Trigonal TlCdRhBr6 from first principles

This crystal was built from TlCdRhCl6 (P312) by replacing Cl by Br.

HSE06: hybrid DFT (our DFT code), gave the structure
r2SCAN: meta-GGA DFT (our DFT code), relaxed for itself
PET-MAD-S 1.6: machine-learned potential, relaxed for itself

Computing times, on virtual CPUs of a shared AMD EPYC server
Method | k-points | One run
HSE06 (our DFT code) | 5×5×4 | 65 s on 4 CPUs
r2SCAN (our DFT code) | 5×5×4 | 63 s on 1 CPU
SCAN (GPAW) | 5×5×4 | not given
rMS-RPBEl (VASP) | 5×5×4 | not given
r2SCANh (VASP) | 3×3×2 | not given
PET-MAD-S 1.6 | n/a | under 1 s on 1 CPU
PBEsol+DMFT (w2dynamics) | 6×6×4 | not given
One run is the wall time to compute the 9-atom cell from scratch, at fixed geometry with those k-points, plus any analysis of its bands, orbitals and charges, which differs between methods. DMFT's k-points and times are for primitive cells, which can have fewer atoms, and one run covers its bands and all the iterations of its loop.

Spin-orbit coupling is left out of the properties listed below, though the crystal holds Tl. The formation energy's elemental references include the Br2 molecule.

Property | HSE06 | r2SCAN | PET-MAD-S 1.6
Band gap (eV) | 2.75 | 1.67 | n/a
Formation energy (eV/atom) | −0.882 | −0.923 | −0.925
Volume per atom (Å³) | 33.53 | 32.67 | 33.15
Bulk modulus (GPa) | n/a | n/a | 18

In HSE06 the gap is indirect. rMS-RPBEl in the program VASP disagrees on the formation energy, giving −0.623 eV/atom. Local-orbital PBEsol in the program SIESTA disagrees on the volume per atom, giving 30.22 Å³. Dynamical mean-field theory (PBEsol+DMFT in w2dynamics; U = 4.5 eV and J = 0.67 eV on Rh d; a static U of 3 eV on Br p) describes the paramagnet at 600 K. Such results depend on U and J. The paramagnet is an insulator, but the Monte Carlo doesn't settle the size of its gap. It has no large unscreened d moment.

At 0 K, HSE06 finds no imaginary vibration at the zone centre, though PBEsol in our DFT code finds a vibration that is very soft or unstable.

The crystal is trigonal (P312). Its primitive cell in JSON:
{"lattice_angstrom": [[3.4452, 0.0, 5.9673], [-6.8904, 0.0, 0.0], [0.0, -7.3383, 0.0]], "species": ["Br", "Br", "Br", "Br", "Br", "Br", "Rh", "Cd", "Tl"], "fractional": [[0.3817, 0.0327, 0.6981], [0.9673, 0.349, 0.6981], [0.651, 0.6183, 0.6981], [0.9673, 0.6183, 0.3019], [0.651, 0.0327, 0.3019], [0.3817, 0.349, 0.3019], [0.6667, 0.3333, 0.5], [0.3333, 0.6667, 0.5], [0.0, 0.0, 0.0]]}